Relaxed structures: Zr8C3N4

One point defect at a time was put into Zr8C3N4: C vacancy (site 2 of 2); C-on-N antisite (site 3 of 3); Zr vacancy (next to 3 C and 3 N). The perfect cell has 30 atoms. Its lattice was held, and the atoms relaxed.

Zr8C3N4 (C2/m), relaxed in r2SCAN:
{"group": "C2/m", "cell": {"a": 9.27, "b": 9.29, "c": 6.56, "beta": 134.89}, "sites": [["C", "2a", 0, 0, 0], ["C", "4f", 0.25, 0.25, 0.5], ["N", "2b", 0, 0.5, 0], ["N", "2d", 0, 0.5, 0.5], ["N", "4e", 0.25, 0.25, 0], ["Zr", "4g", 0, 0.2485, 0], ["Zr", "4h", 0, 0.2564, 0.5], ["Zr", "4i", 0.2436, 0.5, 0.4995], ["Zr", "4i", 0.2436, 0.5, 0.9861]]}

Zr8C3N4 (C2/m), relaxed in PBEsol:
{"group": "C2/m", "cell": {"a": 9.2, "b": 9.214, "c": 6.51, "beta": 134.92}, "sites": [["C", "2a", 0, 0, 0], ["C", "4f", 0.25, 0.25, 0.5], ["N", "2b", 0, 0.5, 0], ["N", "2d", 0, 0.5, 0.5], ["N", "4e", 0.25, 0.25, 0], ["Zr", "4g", 0, 0.249, 0], ["Zr", "4h", 0, 0.2566, 0.5], ["Zr", "4i", 0.2431, 0.5, 0.9855], ["Zr", "4i", 0.2433, 0.5, 0.4991]]}

A neutral C vacancy (site 2 of 2) in Zr8C3N4 (C2/m), 30-atom cell, relaxed in r2SCAN:
29
Lattice="0.0041 -4.6448 4.6474 0.0041 4.6448 4.6474 -9.2701 0 -0.0025" pbc="T T T"
N -4.635 0 -0.001
C 0 0 0
Zr -6.984 0.002 0.061
Zr -6.921 -2.261 2.321
C -4.633 -2.322 2.322
C 0.002 -2.322 2.324
Zr -9.22 -0.059 2.328
N -6.939 -0.003 2.321
Zr -4.69 -0.008 2.319
Zr -6.882 2.275 2.323
C -4.633 2.322 2.322
Zr -4.631 -2.309 4.646
Zr 0.003 -2.328 4.584
Zr -6.965 0.004 4.582
C -4.631 0 4.646
N 0.004 0 4.647
N -6.947 2.327 4.639
Zr -4.631 2.309 4.646
N -2.315 2.32 4.641
N -6.947 -2.32 4.651
N -2.315 -2.327 4.653
Zr -2.297 -0.004 4.71
Zr -9.265 2.328 4.709
Zr -2.38 -2.275 6.97
Zr -4.572 0.008 6.974
N -2.323 0.003 6.972
Zr -0.042 0.059 6.964
Zr -2.341 2.261 6.971
Zr -2.278 -0.002 9.231

A neutral C vacancy (site 2 of 2) in Zr8C3N4 (C2/m), 30-atom cell, relaxed in PBEsol:
29
Lattice="0.0031 -4.607 4.6094 0.0031 4.607 4.6094 -9.2001 0 -0.0005" pbc="T T T"
N -4.6 0 0
C 0 0 0
Zr -6.928 0.003 0.065
C -4.599 -2.304 2.304
C 0.002 -2.304 2.305
Zr -6.871 -2.242 2.304
Zr -9.149 -0.056 2.312
N -6.89 -0.001 2.303
Zr -4.657 -0.008 2.3
Zr -6.831 2.256 2.304
C -4.599 2.304 2.304
Zr 0.002 -2.306 4.548
Zr -6.916 0.005 4.542
N -6.897 -2.301 4.616
Zr -4.597 -2.295 4.609
N -2.296 -2.308 4.617
C -4.597 0 4.609
N 0.003 0 4.609
N -6.898 2.308 4.601
Zr -4.597 2.295 4.61
N -2.296 2.301 4.602
Zr -2.278 -0.005 4.676
Zr -9.196 2.306 4.67
Zr -2.363 -2.256 6.914
Zr -4.537 0.008 6.919
N -2.304 0.001 6.915
Zr -0.045 0.056 6.906
Zr -2.323 2.242 6.915
Zr -2.266 -0.003 9.153

A neutral C-on-N antisite (site 3 of 3) in Zr8C3N4 (C2/m), 30-atom cell, relaxed in r2SCAN:
30
Lattice="0.0041 -4.6448 4.6474 0.0041 4.6448 4.6474 -9.2701 0 -0.0025" pbc="T T T"
Zr -6.954 0.009 0.058
Zr -6.95 -2.265 2.325
Zr -9.211 0 2.323
N -6.95 0 2.322
Zr -4.69 0 2.321
Zr -6.951 2.265 2.318
C -4.622 2.321 2.332
C -0.009 2.32 2.334
Zr -9.252 -2.331 4.645
C -6.948 -2.322 4.646
Zr -4.644 -2.314 4.646
N -2.313 -2.322 4.647
Zr -6.947 -0.009 4.586
C -4.62 0.01 4.645
N -0.009 0.012 4.645
Zr -9.257 2.336 4.645
N -6.948 2.322 4.646
Zr -4.639 2.308 4.646
N -2.313 2.322 4.647
N -4.617 4.633 4.648
C -0.007 4.635 4.649
Zr -2.32 -0.006 4.711
Zr -2.311 -2.262 6.968
Zr -4.573 0 6.972
N -2.311 0 6.97
Zr -0.049 0 6.969
C -4.618 2.325 6.96
Zr -2.311 2.262 6.973
C -0.005 2.324 6.961
Zr -2.303 0.006 9.23

A neutral C-on-N antisite (site 3 of 3) in Zr8C3N4 (C2/m), 30-atom cell, relaxed in PBEsol:
30
Lattice="0.0031 -4.607 4.6094 0.0031 4.607 4.6094 -9.2001 0 -0.0005" pbc="T T T"
Zr -6.9 0.005 0.061
Zr -6.898 -2.246 2.305
Zr -9.14 0 2.308
N -6.899 0 2.304
Zr -4.657 0 2.301
Zr -6.899 2.246 2.304
C -4.589 2.302 2.313
C -0.008 2.301 2.313
Zr -6.897 -0.005 4.547
Zr -9.188 -2.308 4.609
C -6.897 -2.304 4.609
Zr -4.606 -2.299 4.609
N -2.297 -2.304 4.609
C -4.588 0.008 4.608
N -0.009 0.009 4.607
Zr -9.19 2.313 4.609
N -6.897 2.304 4.609
Zr -4.604 2.294 4.609
N -2.297 2.304 4.609
N -4.585 4.598 4.611
C -0.006 4.599 4.611
Zr -2.301 -0.005 4.676
Zr -2.295 -2.242 6.912
Zr -4.54 0 6.917
N -2.295 0 6.914
Zr -0.051 0 6.911
Zr -2.295 2.242 6.916
C -4.586 2.306 6.906
C -0.005 2.305 6.906
Zr -2.29 0.005 9.152

A neutral Zr vacancy (next to 3 C and 3 N) in Zr8C3N4 (C2/m), 30-atom cell, relaxed in r2SCAN:
29
Lattice="0.0041 -4.6448 4.6474 0.0041 4.6448 4.6474 -9.2701 0 -0.0025" pbc="T T T"
Zr -6.889 -2.271 2.288
C 0.002 -2.328 2.335
Zr -9.196 -0.002 2.325
N -6.916 -0.002 2.322
Zr -4.661 -0.003 2.33
C -4.633 -2.316 2.391
Zr -6.891 2.27 2.353
C 0.004 -4.641 4.647
N -4.631 -4.528 4.646
N -6.96 -2.325 4.646
Zr -4.631 -2.318 4.646
N -2.302 -2.325 4.646
Zr 0.004 -2.338 4.647
C -4.631 -0.059 4.646
N 0.004 -0.01 4.647
Zr -6.863 0.055 4.593
N -7.065 2.322 4.645
N -2.197 2.322 4.647
Zr 0.004 2.329 4.647
Zr -2.396 4.582 4.594
Zr -2.398 0.055 4.699
Zr -6.866 4.582 4.699
C -4.629 -2.316 6.901
Zr -2.371 2.27 6.939
Zr -2.373 -2.271 7.004
C 0.006 -2.328 6.96
Zr -4.601 -0.003 6.962
N -2.346 -0.002 6.97
Zr -0.065 -0.002 6.967

A neutral Zr vacancy (next to 3 C and 3 N) in Zr8C3N4 (C2/m), 30-atom cell, relaxed in PBEsol:
29
Lattice="0.0031 -4.607 4.6094 0.0031 4.607 4.6094 -9.2001 0 -0.0005" pbc="T T T"
Zr -6.828 -0.055 0.056
Zr -6.849 -2.253 2.273
C 0.002 -2.309 2.313
Zr -9.127 -0.003 2.309
N -6.867 -0.003 2.304
Zr -4.629 -0.002 2.305
Zr -6.85 2.25 2.334
C -4.598 -2.298 2.362
C 0.003 -4.605 4.609
N -4.597 -4.498 4.609
N -6.906 -2.306 4.609
Zr -4.597 -2.298 4.609
N -2.288 -2.306 4.609
Zr 0.003 -2.315 4.609
Zr -6.828 0.047 4.553
C -4.597 -0.048 4.609
N 0.003 -0.008 4.609
N -7.002 2.303 4.608
N -2.192 2.303 4.61
Zr 0.003 2.305 4.609
Zr -2.366 0.047 4.665
C -4.595 -2.298 6.856
Zr -2.345 -2.253 6.946
C 0.005 -2.309 6.905
Zr -4.565 -0.002 6.914
N -2.327 -0.003 6.914
Zr -0.067 -0.003 6.909
Zr -2.344 2.25 6.884
Zr -2.366 -0.055 9.162
